Relaxed structures: NbN

Hydrostatic pressure was applied to NbN. The atoms and the lattice relaxed at each pressure.

NbN (P63mc), unstable to distortion according to a learned potential, relaxed in PBEsol (GPAW):
{"group": "P6_3mc", "cell": {"a": 3.15, "c": 5.955}, "sites": [["N", "2b", "1/3", "2/3", 0.3575], ["Nb", "2b", "1/3", "2/3", 0.0275]]}

NbN (P63mc), at 3 GPa, relaxed in PBEsol (GPAW):
{"group": "P6_3mc", "cell": {"a": 3.132, "c": 5.949}, "sites": [["N", "2b", "1/3", "2/3", 0.3571], ["Nb", "2b", "1/3", "2/3", 0.0279]]}

NbN (P63mc), at 6 GPa, relaxed in PBEsol (GPAW):
{"group": "P6_3mc", "cell": {"a": 3.115, "c": 5.943}, "sites": [["N", "2b", "1/3", "2/3", 0.3567], ["Nb", "2b", "1/3", "2/3", 0.0283]]}

NbN (P63mc), at 9 GPa, relaxed in PBEsol (GPAW):
{"group": "P6_3mc", "cell": {"a": 3.098, "c": 5.938}, "sites": [["N", "2b", "1/3", "2/3", 0.3564], ["Nb", "2b", "1/3", "2/3", 0.0286]]}
